Computed properties of Cs2BaCa2Se4 (C2/m)

This crystal was derived from Cs2BaZn2Se4 (C2/m) by replacing Zn by Ca.

Structure relaxed by r2SCAN in our DFT code. Also run on that structure: the hybrid HSE06 (our DFT code). Relaxed separately: PBEsol (our DFT code).

Computing times, on virtual CPUs of a shared AMD EPYC server
Method | k-points | One run
r2SCAN (our DFT code) | 6×3×6 | 2 min on 1 CPU
PBEsol (our DFT code) | 6×3×6 | 68 s on 1 CPU
r2SCAN+D3(BJ) (our DFT code) | 6×3×6 | 60 s on 1 CPU
DD-r2SCANH (VASP) | 3×2×3 | not given
HSE06 (our DFT code) | 3×2×3 | 46 s on 2 CPUs
One run is the wall time to compute the 9-atom cell from scratch, at fixed geometry with those k-points, plus any analysis of its bands, orbitals and charges, which differs between methods. One run of DD-r2SCANH (VASP) leaves out the run for its permittivity.

The crystal is monoclinic (C2/m). Its primitive cell in POSCAR format:
Cs2BaCa2Se4
1.0
0 4.8548 0
-3.1034 0 8.0116
8.9892 -2.4274 0.4078
Ca Se Cs Ba
2 4 2 1
Direct
0.3287 0.016 0.6575
0.6713 0.984 0.3425
0.2057 0.1655 0.4114
0.7943 0.8345 0.5886
0.4785 0.2381 0.957
0.5215 0.7619 0.043
0.1189 0.5297 0.2378
0.8811 0.4703 0.7622
0 0 0

Property | Method and value
Band gap (eV) | r2SCAN gives 2.59, HSE06 gives 2.89, PBEsol gives 2.01
Formation energy (eV/atom) | r2SCAN gives −1.882, PBEsol gives −1.618
Volume per atom (Å³) | r2SCAN gives 39.53, PBEsol gives 37.66
Mean static permittivity | r2SCAN gives 9.6, PBEsol gives 10.8
Bulk modulus (GPa) | PBEsol gives 17
Harmonic-mean electron mass (m_e) | r2SCAN gives 0.317, PBEsol gives 0.286

In r2SCAN the gap is nearly direct; the valence edge is mainly Se p; the conduction edge is mainly Cs s, Se s and Ca s. The hybrid DD-r2SCANH in the program VASP disagrees on the band gap, giving 3.91 eV.

At 0 K, r2SCAN finds no imaginary vibration at the zone centre.